Cubic PtLi7 from first principles

This crystal was derived from PtZn7 (Fm-3m) by replacing Zn by Li.

How was it computed?
The geometry is from r2SCAN (VASP, 520 eV cutoff) under symmetry constraints. Single-point runs followed with the hybrid HSE06 (VASP) and RPA@r2SCAN (VASP). Values from PBEsol (VASP) follow a separate relaxation.

Computing times, on virtual CPUs of a shared Intel Xeon server
Method | k-points | One run
r2SCAN (VASP) | 8×8×8 | 4.2 min on 1 CPU
PBEsol (VASP) | 8×8×8 | 40 s on 1 CPU
HSE06 (VASP) | 6×6×6 | 2.7 min on 6 CPUs
RPA@r2SCAN (VASP) | n/a | 60 min on 16 CPUs
One run is the wall time to compute the 8-atom cell from scratch, at fixed geometry with those k-points, plus any analysis of its bands, orbitals and charges, which differs between methods. HSE06 (VASP) takes its exact exchange from every second k-point along each axis. The RPA's time for a cell covers about twenty starts of its program, on the primitive cell and several k-meshes, which count as one run.

The RPA's numerical error is about 5 meV per atom in a crystal with a clear gap and 15 in one without, or at times three times that, so it doesn't resolve smaller differences. HSE06 tends to make a metal's bands too wide and its moments too large, so a GGA is often nearer to measurement. The density of states is a broadened average over interpolated bands, and can be 20% or more from the value at the Fermi level itself.

Where are the atoms?
{"space_group": "Fm-3m (No. 225)", "abc_angstrom": [7.912, 7.912, 7.912], "angles": [90, 90, 90], "sites": [["Li", "4b", 0, 0, 0.5], ["Li", "24d", 0, 0.25, 0.25], ["Pt", "4a", 0, 0, 0]]}

What is known of its stability?
At 0 K, the machine-learned potential SevenNet-l3i5 finds it unstable, with imaginary vibration at the zone centre (down to 96i cm⁻¹).

What does the calculation predict?
Property | Method and value
Formation energy (eV/atom) | r2SCAN gives −0.174, PBEsol gives −0.144, RPA@r2SCAN gives −0.141
Volume per atom (Å³) | r2SCAN gives 15.48, PBEsol gives 15.16
Density of states at E_F (states/eV per atom) | r2SCAN gives 0.32, HSE06 gives 0.25, PBEsol gives 0.35

It has no band gap in r2SCAN, and the states at the Fermi level are mainly Pt d and Pt p. It has none in HSE06 either.